Relaxed structures: YAg2Al2

Films of YAg2Al2 with (110) faces were cut to different thicknesses. Each has the bulk's composition, and bare surfaces. Indices refer to the conventional cell of the ordered crystal (Cmme). On the tetragonal axes of the simpler crystal in which Al and Ag aren't told apart, (110) is of the type {100}. The in-plane lattice was held at the bulk's, and all atoms relaxed.

YAg2Al2 (P4/nmm), relaxed in PBEsol (GPAW):
{"group": "P4/nmm", "origin": 2, "cell": {"a": 4.235, "c": 10.798}, "sites": [["Ag", "2a", 0.25, 0.75, 0], ["Ag", "2c", 0.25, 0.25, 0.6359], ["Al", "2b", 0.25, 0.75, 0.5], ["Al", "2c", 0.25, 0.25, 0.864], ["Y", "2c", 0.25, 0.25, 0.2525]]}

The (110) surface of YAg2Al2 (P4/nmm), 4.2 Å film, relaxed in r2SCAN (VASP):
10
Lattice="10.8449 0 0 0 4.2685 0 0 0 15.1181" pbc="T T F"
Al 1.426 0.025 6.233
Ag 4.063 0.025 6.163
Al 5.7 2.159 6.599
Ag 10.773 2.159 6.613
Y 8.114 0.025 7.042
Y 2.73 2.159 8.076
Ag 0.072 0.025 8.505
Al 5.145 0.025 8.519
Al 9.418 2.159 8.885
Ag 6.781 2.159 8.955

The (110) surface of YAg2Al2 (P4/nmm), 4.2 Å film, relaxed in PBEsol (GPAW):
10
Lattice="10.7958 0 0 0 4.2349 0 0 0 15.1181" pbc="T T F"
Al 1.413 0.025 6.179
Ag 4.043 0.025 6.2
Al 5.663 2.142 6.554
Ag 10.709 2.142 6.623
Y 8.103 0.025 7.114
Y 2.693 2.142 8.004
Ag 0.087 0.025 8.496
Al 5.133 0.025 8.564
Ag 6.753 2.142 8.918
Al 9.383 2.142 8.939

The (110) surface of YAg2Al2 (P4/nmm), 6.4 Å film, relaxed in r2SCAN (VASP):
15
Lattice="10.8449 0 0 0 4.2685 0 0 0 17.2363" pbc="T T F"
Ag 4.026 0.033 6.412
Al 5.505 2.167 6.438
Al 1.479 0.033 6.506
Ag 10.83 2.167 6.572
Y 8.074 0.033 6.725
Al 5.367 0.033 8.618
Ag 10.826 0.033 8.618
Y 2.714 2.167 8.618
Ag 6.824 2.167 8.618
Al 9.312 2.167 8.618
Y 8.074 0.033 10.512
Al 1.479 0.033 10.73
Ag 10.83 2.167 10.665
Ag 4.026 0.033 10.825
Al 5.505 2.167 10.799

The (110) surface of YAg2Al2 (P4/nmm), 6.4 Å film, relaxed in PBEsol (GPAW):
15
Lattice="10.7958 0 0 0 4.2349 0 0 0 17.2363" pbc="T T F"
Ag 4.01 0.033 6.417
Al 5.492 2.15 6.416
Al 1.482 0.033 6.508
Ag 10.776 2.15 6.584
Y 8.036 0.033 6.747
Al 5.326 0.033 8.618
Ag 10.781 0.033 8.618
Y 2.692 2.15 8.618
Ag 6.785 2.15 8.618
Al 9.264 2.15 8.618
Y 8.036 0.033 10.49
Al 1.482 0.033 10.729
Ag 10.776 2.15 10.652
Ag 4.01 0.033 10.82
Al 5.492 2.15 10.821

The (110) surface of YAg2Al2 (P4/nmm), 8.5 Å film, relaxed in r2SCAN (VASP):
20
Lattice="10.8449 0 0 0 4.2685 0 0 0 19.3544" pbc="T T F"
Ag 4.051 0.042 6.237
Al 1.437 0.042 6.442
Al 5.663 2.176 6.382
Ag 10.809 2.176 6.645
Y 8.066 0.042 6.753
Al 5.398 0.042 8.435
Y 2.837 2.176 8.427
Ag 10.786 0.042 8.612
Ag 6.792 2.176 8.768
Al 9.271 2.176 8.777
Al 1.574 0.042 10.577
Ag 4.053 0.042 10.586
Ag 0.059 2.176 10.742
Y 8.008 0.042 10.927
Al 5.447 2.176 10.919
Y 2.778 2.176 12.602
Ag 0.036 0.042 12.71
Al 9.408 2.176 12.913
Al 5.182 0.042 12.972
Ag 6.793 2.176 13.117

The (110) surface of YAg2Al2 (P4/nmm), 8.5 Å film, relaxed in PBEsol (GPAW):
20
Lattice="10.7958 0 0 0 4.2349 0 0 0 19.3544" pbc="T T F"
Ag 4.045 0.041 6.292
Al 5.629 2.159 6.377
Al 1.454 0.041 6.469
Ag 10.764 2.159 6.662
Y 8.042 0.041 6.787
Y 2.811 2.159 8.448
Al 5.376 0.041 8.495
Ag 10.738 0.041 8.61
Ag 6.786 2.159 8.733
Al 9.244 2.159 8.786
Al 1.552 0.041 10.569
Ag 4.01 0.041 10.621
Ag 0.058 2.159 10.744
Y 7.985 0.041 10.906
Al 5.42 2.159 10.859
Y 2.754 2.159 12.567
Ag 0.032 0.041 12.692
Al 9.342 2.159 12.885
Al 5.167 0.041 12.978
Ag 6.751 2.159 13.063
